Relaxed structures: SnGe3O8

One point defect at a time was put into SnGe3O8: O vacancy (site 2 of 3); O interstitial. The perfect cell has 36 atoms. Its lattice was held, and the atoms relaxed.

SnGe3O8 (C2/m), relaxed in r2SCAN+D3(BJ)-ATM (our DFT code):
{"group": "C2/m", "cell": {"a": 8.932, "b": 5.919, "c": 4.503, "beta": 90.77}, "sites": [["Ge", "2a", 0, 0, 0], ["Ge", "4f", 0.25, 0.25, 0.5], ["O", "4i", 0.1525, 0.5, 0.6669], ["O", "4i", 0.1567, 0, 0.7042], ["O", "8j", 0.1009, 0.2331, 0.1994], ["Sn", "2b", 0, 0.5, 0]]}

SnGe3O8 (C2/m), relaxed in LDA (CP2K):
{"group": "C2/m", "cell": {"a": 8.851, "b": 5.888, "c": 4.464, "beta": 90.81}, "sites": [["Ge", "2a", 0, 0, 0], ["Ge", "4f", 0.25, 0.25, 0.5], ["O", "4i", 0.1524, 0.5, 0.6665], ["O", "4i", 0.1571, 0, 0.7034], ["O", "8j", 0.1005, 0.2336, 0.1982], ["Sn", "2b", 0, 0.5, 0]]}

A neutral O vacancy (site 2 of 3) in SnGe3O8 (C2/m), 36-atom cell, relaxed in HSE06 (our DFT code):
35
Lattice="-4.4444 -2.9524 4.4725 4.5076 -2.9524 4.5355 0.0316 5.9048 4.504" pbc="T T T"
Ge -2.234 -1.468 2.262
O -1.396 0.036 3.164
O 1.021 1.435 3.497
O 0.931 -1.357 3.592
Ge 0.095 0.079 4.435
Sn 0.049 -2.935 4.503
Ge 0.005 5.858 4.547
Sn -0.178 2.718 4.707
O 3.628 -1.568 5.424
O -0.839 -1.335 5.357
O -0.897 4.5 5.457
O -3.008 -2.966 5.776
O 1.456 0.035 5.83
O -2.973 0.082 5.881
O 1.407 -2.939 6.016
O 1.425 2.943 6.038
Ge -2.146 -1.451 6.676
Ge 2.282 -1.45 6.752
Ge 2.32 1.49 6.783
Ge -2.396 1.473 6.943
O -1.277 -2.957 7.452
O 3.161 0.001 7.517
O -1.329 2.899 7.507
O -1.296 0.081 7.578
O 3.151 2.952 7.707
O 0.969 -4.557 8.126
O 0.938 -1.356 8.081
O 1.001 1.387 8.154
O -3.641 1.451 8.201
Sn 0.072 -2.952 8.977
Ge 0.064 0.01 8.983
O -0.824 -1.369 9.867
O -0.813 1.374 9.888
O 1.487 -0.049 10.383
Ge -2.15 1.479 11.224

A neutral O vacancy (site 2 of 3) in SnGe3O8 (C2/m), 36-atom cell, relaxed in PBEsol (our DFT code):
35
Lattice="-4.4587 -2.9754 4.4959 4.5203 -2.9754 4.5575 0.0308 5.9508 4.5267" pbc="T T T"
Ge -2.242 -1.478 2.277
O -1.404 0.042 3.188
O 1.016 1.453 3.523
O 0.934 -1.372 3.609
Sn 0.047 -2.962 4.528
Ge 0.1 0.072 4.45
Ge 0.007 5.904 4.569
Sn -0.196 2.74 4.743
O 3.637 -1.58 5.449
O -0.844 -1.348 5.38
O -0.901 4.543 5.488
O -3.017 -2.99 5.805
O 1.457 0.039 5.857
O -2.981 0.083 5.907
O 1.403 -2.961 6.055
O 1.421 2.965 6.071
Ge -2.156 -1.462 6.711
Ge 2.287 -1.459 6.784
Ge 2.326 1.504 6.817
Ge -2.405 1.484 6.978
O -1.279 -2.981 7.485
O 3.18 0.002 7.545
O -1.325 2.921 7.537
O -1.296 0.081 7.611
O 3.159 2.975 7.745
O 0.938 -1.366 8.12
O 0.973 -4.593 8.172
O 1.012 1.397 8.204
O -3.656 1.456 8.249
Sn 0.069 -2.974 9.022
Ge 0.063 0.01 9.027
O -0.832 -1.379 9.913
O -0.819 1.382 9.936
O 1.495 -0.049 10.429
Ge -2.159 1.489 11.281

A neutral O vacancy (site 2 of 3) in SnGe3O8 (C2/m), 36-atom cell, relaxed in r2SCAN (our DFT code):
35
Lattice="-4.4415 -2.9624 4.4787 4.5059 -2.9624 4.543 0.0322 5.9248 4.5109" pbc="T T T"
Ge -2.233 -1.472 2.266
O -1.394 0.037 3.171
O 1.02 1.443 3.506
O 0.932 -1.36 3.597
Ge 0.094 0.079 4.444
Sn 0.05 -2.946 4.509
Ge 0.007 5.877 4.553
Sn -0.181 2.727 4.716
O 3.625 -1.575 5.433
O -0.842 -1.342 5.366
O -0.898 4.519 5.466
O -3.009 -2.977 5.783
O 1.455 0.036 5.837
O -2.974 0.082 5.89
O 1.403 -2.948 6.029
O 1.42 2.953 6.048
Ge -2.145 -1.456 6.687
Ge 2.282 -1.454 6.762
Ge 2.321 1.496 6.794
Ge -2.391 1.478 6.95
O -1.274 -2.967 7.461
O 3.168 0.001 7.525
O -1.324 2.909 7.516
O -1.29 0.08 7.591
O 3.152 2.961 7.72
O 0.972 -4.573 8.139
O 0.941 -1.359 8.092
O 1.008 1.39 8.169
O -3.635 1.455 8.214
Sn 0.071 -2.961 8.991
Ge 0.066 0.01 8.997
O -0.827 -1.372 9.881
O -0.814 1.377 9.903
O 1.484 -0.049 10.396
Ge -2.149 1.484 11.241

A neutral O vacancy (site 2 of 3) in SnGe3O8 (C2/m), 36-atom cell, relaxed in r2SCAN+D3(BJ)-ATM (our DFT code):
35
Lattice="-4.4358 -2.9593 4.4729 4.4965 -2.9593 4.5335 0.0303 5.9186 4.5032" pbc="T T T"
Ge -2.231 -1.47 2.263
O -1.392 0.037 3.167
O 1.016 1.442 3.501
O 0.93 -1.357 3.59
Ge 0.09 0.08 4.438
Sn 0.049 -2.943 4.501
Ge 0.006 5.87 4.544
Sn -0.187 2.723 4.711
O 3.615 -1.574 5.422
O -0.843 -1.341 5.357
O -0.9 4.514 5.457
O -3.007 -2.973 5.774
O 1.45 0.036 5.826
O -2.97 0.081 5.88
O 1.397 -2.945 6.019
O 1.414 2.95 6.037
Ge -2.144 -1.454 6.677
Ge 2.276 -1.453 6.749
Ge 2.315 1.494 6.781
Ge -2.388 1.476 6.939
O -1.274 -2.964 7.449
O 3.163 0.001 7.51
O -1.323 2.905 7.503
O -1.289 0.08 7.578
O 3.145 2.959 7.706
O 0.968 -4.568 8.125
O 0.937 -1.358 8.078
O 1.005 1.388 8.155
O -3.631 1.452 8.201
Sn 0.067 -2.959 8.976
Ge 0.063 0.01 8.982
O -0.83 -1.37 9.865
O -0.818 1.376 9.886
O 1.476 -0.049 10.377
Ge -2.151 1.483 11.222

A neutral O vacancy (site 2 of 3) in SnGe3O8 (C2/m), 36-atom cell, relaxed in LDA (CP2K):
35
Lattice="-4.3941 -2.944 4.4324 4.4568 -2.944 4.4951 0.0314 5.888 4.4637" pbc="T T T"
Ge -2.21 -1.461 2.245
O -1.383 0.043 3.142
O 1.005 1.432 3.473
O 0.919 -1.358 3.561
Ge 0.096 0.077 4.391
Sn 0.051 -2.93 4.464
Ge 0.007 5.839 4.505
Sn -0.187 2.709 4.673
O -0.831 -1.339 5.302
O 3.586 -1.562 5.371
O -0.887 4.492 5.411
O -2.973 -2.959 5.724
O 1.434 0.039 5.779
O -2.939 0.08 5.827
O 1.386 -2.928 5.971
O 1.404 2.931 5.988
Ge -2.121 -1.447 6.615
Ge 2.255 -1.443 6.692
Ge 2.293 1.487 6.723
Ge -2.366 1.468 6.878
O -1.259 -2.95 7.38
O 3.134 0 7.439
O -1.306 2.891 7.434
O -1.274 0.08 7.503
O 3.116 2.942 7.637
O 0.925 -1.353 8.011
O 0.96 -4.539 8.061
O -3.598 1.449 8.128
O 0.998 1.383 8.093
Sn 0.067 -2.942 8.898
Ge 0.064 0.01 8.903
O -0.819 -1.365 9.772
O -0.804 1.369 9.796
O 1.471 -0.048 10.288
Ge -2.127 1.473 11.124

A neutral O interstitial in SnGe3O8 (C2/m), 36-atom cell, relaxed in HSE06 (our DFT code):
37
Lattice="-4.4444 -2.9524 4.4725 4.5076 -2.9524 4.5355 0.0316 5.9048 4.504" pbc="T T T"
O -1.361 -0.011 3.111
O 0.961 -1.334 3.538
O 0.966 1.406 3.638
Sn -0.033 2.957 4.417
Ge -4.402 -2.936 4.465
Ge 0.052 0.015 4.493
O -0.967 1.366 5.28
O 3.616 -1.581 5.38
O -0.818 -1.37 5.354
O -0.849 4.528 5.364
O 1.662 3.481 5.538
O -2.975 -2.844 5.802
O 1.449 -0.064 5.845
O 1.433 -2.957 5.977
O -3.07 0.018 5.997
O 0.992 2.488 6.285
Ge 2.263 -1.522 6.739
Ge -2.148 -1.413 6.716
Ge -2.184 1.501 6.725
Ge -2.179 4.43 6.728
Ge -2.06 -4.289 6.756
Ge 2.325 1.387 6.818
O -1.27 -2.855 7.525
O 3.192 -0.066 7.453
O -1.325 2.953 7.523
O -1.31 0.056 7.64
O 3.074 2.979 7.638
O -3.621 1.619 7.96
O 0.95 -4.5 8.083
O 0.973 -1.377 8.139
O 1.066 1.302 8.224
Sn 0.155 2.973 8.919
Sn 0.088 -2.937 9.032
Ge 0.081 0.015 9.053
O -0.863 -1.356 9.897
O -0.675 1.469 9.945
O 1.508 0 10.361

A neutral O interstitial in SnGe3O8 (C2/m), 36-atom cell, relaxed in PBEsol (our DFT code):
37
Lattice="-4.4587 -2.9754 4.4959 4.5203 -2.9754 4.5575 0.0308 5.9508 4.5267" pbc="T T T"
O -1.365 -0.01 3.128
O 0.964 -1.34 3.554
O 0.977 1.417 3.665
Sn -0.034 2.979 4.445
Ge -4.425 -2.959 4.481
Ge 0.05 0.016 4.516
O -0.984 1.377 5.297
O 3.618 -1.592 5.4
O -0.824 -1.382 5.376
O -0.853 4.563 5.394
O 1.689 3.496 5.554
O -2.986 -2.868 5.832
O 1.451 -0.062 5.877
O 1.427 -2.98 6.016
O -3.089 0.017 6.039
O 0.979 2.512 6.34
Ge -2.157 -1.425 6.749
Ge -2.07 -4.318 6.787
Ge 2.268 -1.534 6.774
Ge 2.333 1.397 6.849
Ge -2.194 1.513 6.761
Ge -2.187 4.464 6.764
O 3.215 -0.069 7.477
O -1.266 -2.875 7.556
O -1.332 2.976 7.565
O -1.311 0.057 7.675
O 3.083 3.004 7.682
O -3.641 1.628 7.996
O 0.95 -4.535 8.125
O 0.979 -1.386 8.186
O 1.079 1.311 8.273
Sn 0.16 2.998 8.96
Sn 0.087 -2.96 9.079
Ge 0.077 0.015 9.097
O -0.872 -1.366 9.941
O -0.676 1.482 9.993
O 1.512 0.001 10.413

A neutral O interstitial in SnGe3O8 (C2/m), 36-atom cell, relaxed in r2SCAN (our DFT code):
37
Lattice="-4.4415 -2.9624 4.4787 4.5059 -2.9624 4.543 0.0322 5.9248 4.5109" pbc="T T T"
O -1.356 -0.011 3.118
O 0.963 -1.336 3.539
O 0.971 1.41 3.646
Sn -0.029 2.966 4.431
Ge -4.406 -2.945 4.465
Ge 0.05 0.015 4.498
O -0.974 1.368 5.286
O 3.61 -1.586 5.388
O -0.82 -1.375 5.361
O -0.85 4.544 5.376
O 1.678 3.49 5.535
O -2.976 -2.854 5.807
O 1.446 -0.063 5.854
O 1.43 -2.965 5.991
O -3.072 0.016 6.011
O 0.981 2.494 6.307
Ge -2.147 -1.419 6.725
Ge -2.184 1.506 6.736
Ge -2.177 4.445 6.738
Ge -2.06 -4.301 6.762
Ge 2.264 -1.526 6.751
Ge 2.326 1.39 6.827
O -1.264 -2.864 7.532
O 3.199 -0.067 7.462
O -1.324 2.963 7.537
O -1.304 0.057 7.652
O 3.076 2.991 7.655
O -3.62 1.624 7.969
O 0.951 -4.515 8.094
O 0.978 -1.38 8.153
O 1.074 1.304 8.24
Sn 0.16 2.985 8.931
Sn 0.089 -2.946 9.046
Ge 0.082 0.015 9.066
O -0.865 -1.359 9.911
O -0.67 1.475 9.962
O 1.506 0 10.376

A neutral O interstitial in SnGe3O8 (C2/m), 36-atom cell, relaxed in r2SCAN+D3(BJ)-ATM (our DFT code):
37
Lattice="-4.4358 -2.9593 4.4729 4.4965 -2.9593 4.5335 0.0303 5.9186 4.5032" pbc="T T T"
O -1.355 -0.011 3.115
O 0.961 -1.334 3.532
O 0.97 1.408 3.639
Sn -0.031 2.962 4.425
Ge -4.401 -2.942 4.458
Ge 0.048 0.015 4.49
O -0.976 1.367 5.278
O 3.6 -1.584 5.377
O -0.822 -1.374 5.353
O -0.851 4.539 5.368
O 1.676 3.485 5.523
O -2.974 -2.852 5.797
O 1.44 -0.062 5.842
O 1.425 -2.962 5.98
O -3.069 0.016 6.002
O 0.974 2.494 6.298
Ge 2.258 -1.524 6.739
Ge -2.146 -1.418 6.715
Ge -2.183 1.505 6.726
Ge -2.177 4.44 6.728
Ge -2.059 -4.296 6.751
Ge 2.319 1.389 6.814
O 3.192 -0.067 7.447
O -1.264 -2.861 7.52
O -1.325 2.959 7.526
O -1.303 0.057 7.641
O 3.068 2.987 7.642
O -3.617 1.622 7.955
O 0.946 -4.51 8.079
O 0.974 -1.379 8.138
O 1.071 1.303 8.226
Sn 0.157 2.982 8.915
Sn 0.085 -2.943 9.031
Ge 0.077 0.015 9.05
O -0.869 -1.358 9.895
O -0.672 1.474 9.947
O 1.499 -0.001 10.357

A neutral O interstitial in SnGe3O8 (C2/m), 36-atom cell, relaxed in LDA (CP2K):
37
Lattice="-4.3941 -2.944 4.4324 4.4568 -2.944 4.4951 0.0314 5.888 4.4637" pbc="T T T"
O -1.341 -0.009 3.08
O 0.948 -1.331 3.508
O 0.963 1.406 3.619
Ge -4.366 -2.925 4.41
Sn -0.037 2.95 4.371
Ge 0.05 0.016 4.452
O -0.965 1.365 5.22
O 3.572 -1.571 5.325
O -0.813 -1.365 5.298
O -0.837 4.511 5.315
O 1.67 3.454 5.479
O -2.944 -2.838 5.752
O 1.429 -0.064 5.797
O 1.412 -2.946 5.933
O -3.042 0.017 5.952
O 0.97 2.477 6.27
Ge -2.045 -4.27 6.687
Ge 2.237 -1.518 6.678
Ge -2.126 -1.41 6.654
Ge -2.158 1.498 6.666
Ge -2.152 4.416 6.669
Ge 2.297 1.378 6.753
O -1.251 -2.849 7.45
O 3.166 -0.064 7.372
O -1.309 2.944 7.459
O -1.289 0.056 7.566
O 3.046 2.973 7.576
O -3.584 1.613 7.885
O 0.941 -4.483 8.015
O 0.967 -1.373 8.075
O 1.063 1.298 8.165
Sn 0.156 2.965 8.842
Sn 0.089 -2.927 8.949
Ge 0.079 0.016 8.972
O -0.857 -1.354 9.8
O -0.667 1.467 9.852
O 1.493 0 10.271
